Relaxed structures: PtPdSi2

The amount of Sn in strained PtPdSi2 was varied, by putting it in place of one Si atom (next to 2 Pd, 4 Pt and 2 Si) in cells of 32, 16 and 8 atoms. In each cell the atoms and the lattice normal to the strained plane relaxed.

PtPdSi2 (Pmc21), under +2.4% of biaxial strain in the (010) plane (on the ordered crystal's own axes), relaxed in PBE (VASP):
{"group": "Pmc2_1", "cell": {"a": 3.642, "b": 5.944, "c": 5.759}, "sites": [["Pd", "2b", 0.5, 0.4475, 0.5031], ["Pt", "2a", 0, 0.0606, 0.4973], ["Si", "2a", 0, 0.3308, 0.1796], ["Si", "2b", 0.5, 0.1651, 0.82]]}

Sn substituting for Si (next to 2 Pd, 4 Pt and 2 Si) in PtPdSi2 (Pmc21), under +2.4% of biaxial strain in the (010) plane (on the ordered crystal's own axes), 6.25% Sn, relaxed in PBE (VASP):
32
Lattice="5.7753 0 6.0333 5.7435 0 -6.0024 5.7594 7.2846 0.0155" pbc="T T T"
Pt 8.566 3.616 -5.649
Si 10.492 5.49 -4.942
Si 6.778 0.028 -4.005
Si 6.778 3.614 -4.005
Pd 8.729 1.821 -3.359
Pd 8.641 5.401 -3.267
Pd 5.646 1.821 -2.752
Pd 11.531 5.463 -2.66
Si 9.734 3.643 -1.965
Si 9.623 7.265 -1.975
Si 7.586 5.457 -0.966
Si 13.345 5.47 -0.951
Sn 7.575 1.821 -0.928
Pt 11.537 3.623 -0.345
Pt 5.646 3.728 -0.328
Pt 11.405 7.198 -0.313
Pt 2.823 0.027 0.353
Pt 8.727 3.799 0.466
Pt 14.486 7.128 0.481
Si 4.734 1.821 0.967
Si 10.465 1.821 1.002
Si 10.508 5.437 1.076
Si 6.825 3.673 1.973
Si 12.585 7.254 1.989
Pd 8.634 1.821 2.691
Pd 8.657 5.526 2.75
Pd 5.819 1.821 3.3
Pd 11.547 5.464 3.357
Si 3.99 0 4.037
Si 9.639 3.661 4.043
Si 7.605 1.821 5.014
Pt 5.794 0.019 5.657

Sn substituting for Si (next to 2 Pd, 4 Pt and 2 Si) in PtPdSi2 (Pmc21), under +2.4% of biaxial strain in the (010) plane (on the ordered crystal's own axes), 12.5% Sn, relaxed in PBE (VASP):
16
Lattice="-5.7594 -3.6423 -0.0145 -5.7594 3.6423 -0.0145 -0.0149 3.6423 -6.1003" pbc="T T T"
Pt -2.854 3.476 -5.673
Pt -8.613 3.809 -5.688
Si -6.913 1.821 -5.087
Si -6.727 5.463 -5.11
Si -4.713 0.049 -4.119
Si -4.713 3.594 -4.119
Pd -8.671 1.821 -3.383
Pd -2.776 1.821 -3.382
Pd -5.706 -1.821 -2.794
Pd -5.869 1.821 -2.831
Si -7.58 0.021 -2.044
Si -7.58 3.621 -2.044
Si -3.956 -1.821 -1.038
Sn -3.944 1.821 -0.984
Pt -5.826 -0.109 -0.37
Pt -5.826 3.751 -0.37

Sn substituting for Si (next to 2 Pd, 4 Pt and 2 Si) in PtPdSi2 (Pmc21), under +2.4% of biaxial strain in the (010) plane (on the ordered crystal's own axes), 25% Sn, relaxed in PBE (VASP):
8
Lattice="0 -3.6423 0 -5.7594 0 0.0105 0.0116 0 -6.303" pbc="T T T"
Pt -2.803 0 -5.687
Si -1.068 -1.821 -5.246
Si -4.711 0 -4.265
Pd -2.818 -1.821 -3.472
Pd -0.022 -1.821 -2.973
Si -1.731 0 -2.17
Sn -3.924 -1.821 -1.021
Pt -0.153 0 -0.348
